Relaxed structures: CuFeOSe

In CuFeOSe, every Se atom was replaced by S or Te. Each began in the structure of CuFeOSe, and the atoms and the lattice relaxed within its symmetry.

CuFeOS (P3m1), held on the lattice of CuFeOSe, spin-polarized, relaxed in PBE:
{"group": "P3m1", "cell": {"a": 3.481, "c": 5.985}, "sites": [["Cu", "1a", 0, 0, 0.0357], ["Fe", "1b", "1/3", "2/3", 0.4763], ["O", "1a", 0, 0, 0.3889], ["S", "1b", "1/3", "2/3", 0.8597]]}
